Orthorhombic Sc6ZnHg2Al3 from first principles

This crystal was derived from Sc2ZnAl (P4/mmm) by replacing 66.7% of the Zn by Hg in an ordered pattern.

The DFT code relaxed the cell in r2SCAN, with the DFT code's soft PAW datasets, plane waves to 500 eV, Gaussian smearing of 0.1 eV. A copy was also relaxed with the hybrid HSE06, PBEsol and the machine-learned potential PET-OMAD-S.

Computing times, on virtual CPUs of a shared Intel Xeon server
Method | k-points | One run
r2SCAN | 7×5×7 | 2.7 min on 2 CPUs
PBEsol | 7×5×7 | 3.5 min on 1 CPU
HSE06 | 7×5×7 | 4.5 min on 12 CPUs
PET-OMAD-S | n/a | under 1 s on 1 CPU
One run is the wall time to compute the 12-atom cell from scratch, at fixed geometry with those k-points, plus any analysis of its bands, orbitals and charges, which differs between methods.

HSE06 tends to make a metal's bands too wide and its moments too large, so a GGA is often nearer to measurement. The density of states is a broadened average over interpolated bands, and can be 20% or more from the value at the Fermi level itself.

The crystal is orthorhombic (Cmmm). Its primitive cell in extended XYZ format, in Å:
12
Lattice="0 0 -4.7367 7.108 0 0 0 -7.1063 2.3684" pbc="T T T"
Al 3.554 -7.087 0
Al 3.554 -4.757 -2.368
Al 3.554 -2.369 0
Sc 5.313 -0.027 0
Sc 5.313 -4.71 0
Sc 5.305 -2.369 -2.368
Sc 1.795 -0.027 0
Sc 1.795 -4.71 0
Sc 1.803 -2.369 -2.368
Hg 0 -0.07 -2.368
Hg 0 -4.667 -2.368
Zn 0 -2.369 0

Property | r2SCAN | HSE06 | PBEsol | PET-OMAD-S
Formation energy (eV/atom) | −0.476 | −0.485 | −0.471 | −0.470
Volume per atom (Å³) | 19.94 | 20.03 | 19.45 | 19.43
Bulk modulus (GPa) | n/a | n/a | 84 | 76
Density of states within 0.4 eV of E_F (states/eV per atom) | 0.62 | 0.45 | 0.70 | n/a
Shear modulus (GPa) | n/a | n/a | 37 | 36
Debye temperature from elasticity (K) | n/a | n/a | 311 | 307

It has no band gap in r2SCAN, and the states at the Fermi level are mainly Sc d. It has none in HSE06 either.

At 0 K, r2SCAN finds no imaginary vibration at the zone centre. Its r2SCAN energy of mixing from Sc2ZnAl and Sc2HgAl in the P4/mmm structure is +6 meV/atom.